Relaxed structures: InTaO4

In InTaO4, one O atom in 16 (next to 1 In and 2 Ta) was replaced by C or Si. All runs used one cell of 24 atoms, in which the atoms and the lattice relaxed.

InTaO4 (P2/c), relaxed in BLYP (SIESTA):
{"group": "P2/c", "cell": {"a": 4.95, "b": 5.967, "c": 5.284, "beta": 91.45}, "sites": [["In", "2e", 0, 0.1798, 0.75], ["O", "4g", 0.2421, 0.1234, 0.1021], ["O", "4g", 0.2895, 0.3979, 0.5618], ["Ta", "2f", 0.5, 0.3281, 0.25]]}

C substituting for O (next to 1 In and 2 Ta) in InTaO4 (P2/c), 1 in 16, spin-polarized, relaxed in HSE06 (our DFT code):
24
Lattice="-4.7283 -0.0123 -5.1761 5.0369 0.0347 -5.2213 4.8542 -5.7874 -0.0107" pbc="T T T"
Ta 2.667 -3.884 -9.101
In 0.277 -0.985 -9.127
O 3.881 -5.118 -8.373
O 3.706 -2.266 -8.154
O 1.634 -3.504 -7.462
O 1.364 -0.739 -7.307
In 5.003 -4.8 -6.477
Ta 2.638 -1.867 -6.523
O 3.894 -0.672 -5.761
O -0.982 -0.68 -5.664
O -1.289 -3.524 -5.553
O 3.621 -3.454 -5.544
O 1.556 -2.244 -4.893
O 6.451 -2.233 -4.902
O 1.306 -5.049 -4.673
O 6.139 -5.075 -4.633
Ta 2.605 -3.861 -3.946
In 0.148 -1.043 -3.845
O 3.789 -5.065 -3.101
O 3.581 -2.275 -2.926
C 1.251 -3.519 -2.293
O 1.252 -0.711 -2.048
In 4.92 -4.744 -1.305
Ta 2.543 -1.869 -1.286

C substituting for O (next to 1 In and 2 Ta) in InTaO4 (P2/c), 1 in 16, spin-polarized, relaxed in PBEsol (our DFT code):
24
Lattice="-4.7333 -0.0082 -5.1754 5.0296 0.0342 -5.2092 4.8559 -5.7903 -0.0029" pbc="T T T"
Ta 2.657 -3.886 -9.086
In 0.272 -0.986 -9.117
O 3.871 -5.13 -8.357
O 3.707 -2.282 -8.134
O 1.622 -3.496 -7.449
O 1.363 -0.727 -7.297
In 5.002 -4.793 -6.473
Ta 2.631 -1.868 -6.505
O -0.993 -0.667 -5.663
O 3.886 -0.663 -5.749
O -1.291 -3.518 -5.547
O 3.617 -3.449 -5.528
O 1.543 -2.251 -4.882
O 6.445 -2.245 -4.888
O 1.299 -5.057 -4.657
O 6.133 -5.086 -4.623
Ta 2.596 -3.857 -3.924
In 0.133 -1.041 -3.844
O 3.779 -5.079 -3.086
O 3.593 -2.283 -2.923
C 1.256 -3.49 -2.281
O 1.251 -0.696 -2.047
In 4.92 -4.746 -1.294
Ta 2.537 -1.876 -1.294

C substituting for O (next to 1 In and 2 Ta) in InTaO4 (P2/c), 1 in 16, spin-polarized, relaxed in r2SCAN (our DFT code):
24
Lattice="-4.735 -0.0094 -5.1837 5.0373 0.0349 -5.2228 4.8594 -5.7887 -0.0059" pbc="T T T"
Ta 2.664 -3.887 -9.105
In 0.272 -0.988 -9.134
O 3.879 -5.125 -8.372
O 3.708 -2.269 -8.155
O 1.626 -3.5 -7.468
O 1.364 -0.726 -7.312
In 5.008 -4.794 -6.483
Ta 2.635 -1.861 -6.523
O 3.89 -0.661 -5.762
O -0.991 -0.669 -5.671
O -1.288 -3.519 -5.553
O 3.628 -3.447 -5.541
O 1.547 -2.249 -4.901
O 6.45 -2.238 -4.902
O 1.306 -5.06 -4.673
O 6.143 -5.084 -4.636
Ta 2.605 -3.867 -3.943
In 0.141 -1.044 -3.85
O 3.787 -5.078 -3.097
O 3.593 -2.28 -2.923
C 1.251 -3.502 -2.303
O 1.255 -0.699 -2.051
In 4.924 -4.743 -1.3
Ta 2.541 -1.868 -1.288

C substituting for O (next to 1 In and 2 Ta) in InTaO4 (P2/c), 1 in 16, spin-polarized, relaxed in BLYP (SIESTA):
24
Lattice="-4.8444 -0.0063 -5.3025 5.1538 0.0251 -5.3426 4.9802 -5.9656 -0.01" pbc="T T T"
Ta 2.733 -4.011 -9.313
In 0.277 -1.041 -9.344
O 3.97 -5.269 -8.595
O 3.786 -2.358 -8.33
O 1.69 -3.606 -7.648
O 1.412 -0.779 -7.475
Ta 2.697 -1.931 -6.674
In 5.137 -4.912 -6.638
O 3.97 -0.708 -5.908
O -1.015 -0.7 -5.823
O -1.334 -3.611 -5.677
O 3.695 -3.548 -5.661
O 1.602 -2.327 -5.016
O 6.621 -2.324 -5.024
O 1.353 -5.197 -4.776
O 6.302 -5.225 -4.727
Ta 2.666 -3.981 -4.034
In 0.146 -1.089 -3.944
O 3.871 -5.211 -3.185
O 3.642 -2.361 -2.983
C 1.324 -3.627 -2.35
O 1.292 -0.746 -2.088
In 5.038 -4.872 -1.332
Ta 2.6 -1.927 -1.315

Si substituting for O (next to 1 In and 2 Ta) in InTaO4 (P2/c), 1 in 16, relaxed in HSE06 (our DFT code):
24
Lattice="-4.5722 -0.1084 -5.3444 4.8897 0.0909 -5.4051 4.6113 -5.9447 -0.0431" pbc="T T T"
O 1.829 -2.257 -10.244
Ta 2.49 -4.033 -9.503
In 0.302 -1.046 -9.488
O 3.687 -5.353 -8.907
O 4.007 -2.476 -8.315
O 1.665 -3.644 -7.766
O 1.357 -0.938 -7.618
In 4.727 -5.266 -6.748
Ta 2.541 -2.027 -6.632
O 3.804 -0.772 -6.013
O 3.404 -3.59 -5.716
O -0.982 -0.772 -5.728
O 1.457 -2.196 -5.068
O 1.224 -5.222 -4.922
O 5.811 -5.115 -4.797
Ta 2.41 -3.993 -4.116
In 0.123 -0.89 -3.939
O 3.509 -5.178 -3.125
O 3.439 -2.365 -3.026
Si 0.584 -3.336 -2.374
O 1.304 -0.6 -2.157
In 4.736 -4.883 -1.395
Ta 2.475 -1.95 -1.405
O 3.24 -3.648 -0.511

Si substituting for O (next to 1 In and 2 Ta) in InTaO4 (P2/c), 1 in 16, relaxed in PBEsol (our DFT code):
24
Lattice="-4.5728 -0.0895 -5.3509 4.8713 0.0807 -5.3955 4.6212 -5.9584 -0.0298" pbc="T T T"
O 1.813 -2.26 -10.253
Ta 2.483 -4.019 -9.484
In 0.301 -1.024 -9.496
O 3.68 -5.353 -8.898
O 3.972 -2.501 -8.313
O 1.644 -3.64 -7.748
O 1.354 -0.94 -7.621
In 4.728 -5.282 -6.739
Ta 2.522 -2.033 -6.614
O 3.794 -0.765 -6.014
O 3.407 -3.602 -5.722
O -0.996 -0.774 -5.722
O 1.443 -2.198 -5.045
O 1.24 -5.226 -4.9
O 5.799 -5.125 -4.783
Ta 2.432 -3.975 -4.098
In 0.103 -0.879 -3.926
O 3.504 -5.184 -3.099
O 3.448 -2.38 -3.039
Si 0.584 -3.331 -2.376
O 1.308 -0.608 -2.149
In 4.741 -4.899 -1.365
Ta 2.483 -1.96 -1.407
O 3.247 -3.648 -0.501

Si substituting for O (next to 1 In and 2 Ta) in InTaO4 (P2/c), 1 in 16, relaxed in r2SCAN (our DFT code):
24
Lattice="-4.5746 -0.0997 -5.3546 4.8819 0.0878 -5.4066 4.6162 -5.9536 -0.0355" pbc="T T T"
O 1.819 -2.26 -10.257
Ta 2.483 -4.031 -9.506
In 0.297 -1.04 -9.5
O 3.676 -5.362 -8.902
O 4.001 -2.483 -8.323
O 1.653 -3.642 -7.768
O 1.356 -0.929 -7.627
In 4.712 -5.264 -6.755
Ta 2.529 -2.023 -6.632
O 3.8 -0.763 -6.021
O 3.402 -3.597 -5.723
O -0.996 -0.764 -5.733
O 1.445 -2.192 -5.069
O 1.229 -5.235 -4.913
O 5.805 -5.121 -4.802
Ta 2.418 -3.995 -4.109
In 0.112 -0.882 -3.942
O 3.506 -5.19 -3.113
O 3.456 -2.374 -3.034
Si 0.588 -3.333 -2.381
O 1.314 -0.598 -2.16
In 4.742 -4.899 -1.38
Ta 2.483 -1.958 -1.409
O 3.253 -3.651 -0.501

Si substituting for O (next to 1 In and 2 Ta) in InTaO4 (P2/c), 1 in 16, relaxed in r2SCAN+rVV10 (our DFT code):
24
Lattice="-4.558 -0.0928 -5.3432 4.8571 0.0864 -5.3892 4.601 -5.9418 -0.0293" pbc="T T T"
O 1.808 -2.249 -10.227
Ta 2.472 -4.015 -9.478
In 0.287 -1.034 -9.477
O 3.655 -5.351 -8.865
O 3.971 -2.48 -8.301
O 1.635 -3.629 -7.741
O 1.343 -0.919 -7.607
In 4.69 -5.252 -6.733
Ta 2.512 -2.015 -6.615
O 3.782 -0.753 -6.006
O 3.396 -3.585 -5.706
O -1.006 -0.75 -5.709
O 1.429 -2.191 -5.053
O 1.224 -5.227 -4.894
O 5.78 -5.113 -4.788
Ta 2.413 -3.986 -4.092
In 0.107 -0.879 -3.929
O 3.49 -5.186 -3.094
O 3.453 -2.373 -3.028
Si 0.586 -3.322 -2.371
O 1.317 -0.59 -2.159
In 4.731 -4.887 -1.371
Ta 2.477 -1.952 -1.405
O 3.249 -3.642 -0.493

Si substituting for O (next to 1 In and 2 Ta) in InTaO4 (P2/c), 1 in 16, relaxed in BLYP (SIESTA):
24
Lattice="-4.6911 -0.1305 -5.4937 5.0077 0.0919 -5.5479 4.7158 -6.1219 -0.0521" pbc="T T T"
O 1.855 -2.375 -10.556
Ta 2.534 -4.185 -9.757
In 0.292 -1.127 -9.745
O 3.769 -5.52 -9.188
O 4.114 -2.576 -8.518
O 1.725 -3.762 -7.994
O 1.427 -1.003 -7.845
In 4.836 -5.418 -6.952
Ta 2.601 -2.094 -6.799
O 3.866 -0.806 -6.172
O 3.475 -3.69 -5.871
O -1.002 -0.849 -5.92
O 1.496 -2.278 -5.212
O 1.273 -5.376 -5.063
O 5.94 -5.248 -4.903
Ta 2.46 -4.113 -4.255
In 0.092 -0.92 -4.045
O 3.559 -5.307 -3.217
O 3.471 -2.445 -3.083
Si 0.628 -3.448 -2.469
O 1.322 -0.645 -2.181
In 4.84 -4.995 -1.434
Ta 2.523 -2.005 -1.431
O 3.294 -3.74 -0.516
